Relaxed structures: YAu5

In YAu5, every Y atom was replaced by Sc or La. Each began in the structure of YAu5, and the atoms and the lattice relaxed within its symmetry.

YAu5 (P4/mmm), relaxed in PBEsol (our DFT code):
{"group": "P4/mmm", "cell": {"a": 3.603, "c": 8.67}, "sites": [["Au", "1d", 0.5, 0.5, 0.5], ["Au", "2g", 0, 0, 0.3385], ["Au", "2h", 0.5, 0.5, 0.1794], ["Y", "1a", 0, 0, 0]]}

YAu5 (P4/mmm), relaxed in optB88-vdW (VASP):
{"group": "P4/mmm", "cell": {"a": 3.681, "c": 8.755}, "sites": [["Au", "1d", 0.5, 0.5, 0.5], ["Au", "2g", 0, 0, 0.3378], ["Au", "2h", 0.5, 0.5, 0.1764], ["Y", "1a", 0, 0, 0]]}

YAu5 (P4/mmm), relaxed in MS2 (VASP):
{"group": "P4/mmm", "cell": {"a": 3.586, "c": 8.751}, "sites": [["Au", "1d", 0.5, 0.5, 0.5], ["Au", "2g", 0, 0, 0.3397], ["Au", "2h", 0.5, 0.5, 0.1828], ["Y", "1a", 0, 0, 0]]}

YAu5 (P4/mmm), relaxed in r2SCAN-L (VASP):
{"group": "P4/mmm", "cell": {"a": 3.684, "c": 8.78}, "sites": [["Au", "1d", 0.5, 0.5, 0.5], ["Au", "2g", 0, 0, 0.3379], ["Au", "2h", 0.5, 0.5, 0.1767], ["Y", "1a", 0, 0, 0]]}

YAu5 (P4/mmm), relaxed in HSE06 (our DFT code):
{"group": "P4/mmm", "cell": {"a": 3.593, "c": 9.002}, "sites": [["Au", "1d", 0.5, 0.5, 0.5], ["Au", "2g", 0, 0, 0.3401], ["Au", "2h", 0.5, 0.5, 0.1812], ["Y", "1a", 0, 0, 0]]}

YAu5 (P4/mmm), relaxed in vdW-DF (SIESTA):
{"group": "P4/mmm", "cell": {"a": 3.666, "c": 9.233}, "sites": [["Au", "1d", 0.5, 0.5, 0.5], ["Au", "2g", 0, 0, 0.3367], ["Au", "2h", 0.5, 0.5, 0.1732], ["Y", "1a", 0, 0, 0]]}

ScAu5 (P4/mmm), relaxed in PBEsol (our DFT code):
{"group": "P4/mmm", "cell": {"a": 3.519, "c": 8.52}, "sites": [["Au", "1d", 0.5, 0.5, 0.5], ["Au", "2g", 0, 0, 0.3321], ["Au", "2h", 0.5, 0.5, 0.1675], ["Sc", "1a", 0, 0, 0]]}

ScAu5 (P4/mmm), relaxed in optB88-vdW (VASP):
{"group": "P4/mmm", "cell": {"a": 3.585, "c": 8.644}, "sites": [["Au", "1d", 0.5, 0.5, 0.5], ["Au", "2g", 0, 0, 0.3312], ["Au", "2h", 0.5, 0.5, 0.1658], ["Sc", "1a", 0, 0, 0]]}

ScAu5 (P4/mmm), relaxed in MS2 (VASP):
{"group": "P4/mmm", "cell": {"a": 3.513, "c": 8.542}, "sites": [["Au", "1d", 0.5, 0.5, 0.5], ["Au", "2g", 0, 0, 0.3331], ["Au", "2h", 0.5, 0.5, 0.1691], ["Sc", "1a", 0, 0, 0]]}

ScAu5 (P4/mmm), relaxed in r2SCAN-L (VASP):
{"group": "P4/mmm", "cell": {"a": 3.585, "c": 8.675}, "sites": [["Au", "1d", 0.5, 0.5, 0.5], ["Au", "2g", 0, 0, 0.3312], ["Au", "2h", 0.5, 0.5, 0.1658], ["Sc", "1a", 0, 0, 0]]}

ScAu5 (P4/mmm), relaxed in HSE06 (our DFT code):
{"group": "P4/mmm", "cell": {"a": 3.516, "c": 8.777}, "sites": [["Au", "1d", 0.5, 0.5, 0.5], ["Au", "2g", 0, 0, 0.3329], ["Au", "2h", 0.5, 0.5, 0.1663], ["Sc", "1a", 0, 0, 0]]}

ScAu5 (P4/mmm), relaxed in vdW-DF (SIESTA) (doubtful: it relaxed to a cell whose proportions differ from the given one's by over 8%):
{"group": "P4/mmm", "cell": {"a": 3.535, "c": 9.347}, "sites": [["Au", "1d", 0.5, 0.5, 0.5], ["Au", "2g", 0, 0, 0.3309], ["Au", "2h", 0.5, 0.5, 0.1612], ["Sc", "1a", 0, 0, 0]]}

LaAu5 (P4/mmm), relaxed in PBEsol (our DFT code):
{"group": "P4/mmm", "cell": {"a": 3.544, "c": 9.448}, "sites": [["Au", "1d", 0.5, 0.5, 0.5], ["Au", "2g", 0, 0, 0.3493], ["Au", "2h", 0.5, 0.5, 0.2014], ["La", "1a", 0, 0, 0]]}

LaAu5 (P4/mmm), relaxed in optB88-vdW (VASP):
{"group": "P4/mmm", "cell": {"a": 3.644, "c": 9.472}, "sites": [["Au", "1d", 0.5, 0.5, 0.5], ["Au", "2g", 0, 0, 0.3484], ["Au", "2h", 0.5, 0.5, 0.1966], ["La", "1a", 0, 0, 0]]}

LaAu5 (P4/mmm), relaxed in MS2 (VASP):
{"group": "P4/mmm", "cell": {"a": 3.536, "c": 9.484}, "sites": [["Au", "1d", 0.5, 0.5, 0.5], ["Au", "2g", 0, 0, 0.35], ["Au", "2h", 0.5, 0.5, 0.2034], ["La", "1a", 0, 0, 0]]}

LaAu5 (P4/mmm), relaxed in r2SCAN-L (VASP):
{"group": "P4/mmm", "cell": {"a": 3.651, "c": 9.499}, "sites": [["Au", "1d", 0.5, 0.5, 0.5], ["Au", "2g", 0, 0, 0.3488], ["Au", "2h", 0.5, 0.5, 0.1967], ["La", "1a", 0, 0, 0]]}

LaAu5 (P4/mmm), relaxed in HSE06 (our DFT code):
{"group": "P4/mmm", "cell": {"a": 3.61, "c": 9.494}, "sites": [["Au", "1d", 0.5, 0.5, 0.5], ["Au", "2g", 0, 0, 0.3491], ["Au", "2h", 0.5, 0.5, 0.2006], ["La", "1a", 0, 0, 0]]}

LaAu5 (P4/mmm), relaxed in vdW-DF (SIESTA):
{"group": "P4/mmm", "cell": {"a": 3.649, "c": 9.917}, "sites": [["Au", "1d", 0.5, 0.5, 0.5], ["Au", "2g", 0, 0, 0.3474], ["Au", "2h", 0.5, 0.5, 0.1916], ["La", "1a", 0, 0, 0]]}

ScAu5 (P4/mmm), held on the lattice of YAu5, relaxed in r2SCAN (our DFT code):
{"group": "P4/mmm", "cell": {"a": 3.659, "c": 8.703}, "sites": [["Au", "1d", 0.5, 0.5, 0.5], ["Au", "2g", 0, 0, 0.3311], ["Au", "2h", 0.5, 0.5, 0.1675], ["Sc", "1a", 0, 0, 0]]}

ScAu5 (P4/mmm), held on the lattice of YAu5, relaxed in PBEsol (our DFT code):
{"group": "P4/mmm", "cell": {"a": 3.603, "c": 8.671}, "sites": [["Au", "1d", 0.5, 0.5, 0.5], ["Au", "2g", 0, 0, 0.3322], ["Au", "2h", 0.5, 0.5, 0.1682], ["Sc", "1a", 0, 0, 0]]}

ScAu5 (P4/mmm), held on the lattice of YAu5, relaxed in optB88-vdW (VASP):
{"group": "P4/mmm", "cell": {"a": 3.682, "c": 8.754}, "sites": [["Au", "1d", 0.5, 0.5, 0.5], ["Au", "2g", 0, 0, 0.3307], ["Au", "2h", 0.5, 0.5, 0.1659], ["Sc", "1a", 0, 0, 0]]}

ScAu5 (P4/mmm), held on the lattice of YAu5, relaxed in MS2 (VASP):
{"group": "P4/mmm", "cell": {"a": 3.586, "c": 8.754}, "sites": [["Au", "1d", 0.5, 0.5, 0.5], ["Au", "2g", 0, 0, 0.3334], ["Au", "2h", 0.5, 0.5, 0.1699], ["Sc", "1a", 0, 0, 0]]}

ScAu5 (P4/mmm), held on the lattice of YAu5, relaxed in r2SCAN-L (VASP):
{"group": "P4/mmm", "cell": {"a": 3.684, "c": 8.781}, "sites": [["Au", "1d", 0.5, 0.5, 0.5], ["Au", "2g", 0, 0, 0.3305], ["Au", "2h", 0.5, 0.5, 0.1658], ["Sc", "1a", 0, 0, 0]]}

ScAu5 (P4/mmm), held on the lattice of YAu5, relaxed in HSE06 (our DFT code):
{"group": "P4/mmm", "cell": {"a": 3.593, "c": 9.002}, "sites": [["Au", "1d", 0.5, 0.5, 0.5], ["Au", "2g", 0, 0, 0.3328], ["Au", "2h", 0.5, 0.5, 0.1662], ["Sc", "1a", 0, 0, 0]]}

ScAu5 (P4/mmm), held on the lattice of YAu5, relaxed in vdW-DF (SIESTA):
{"group": "P4/mmm", "cell": {"a": 3.666, "c": 9.233}, "sites": [["Au", "1d", 0.5, 0.5, 0.5], ["Au", "2g", 0, 0, 0.3299], ["Au", "2h", 0.5, 0.5, 0.1622], ["Sc", "1a", 0, 0, 0]]}
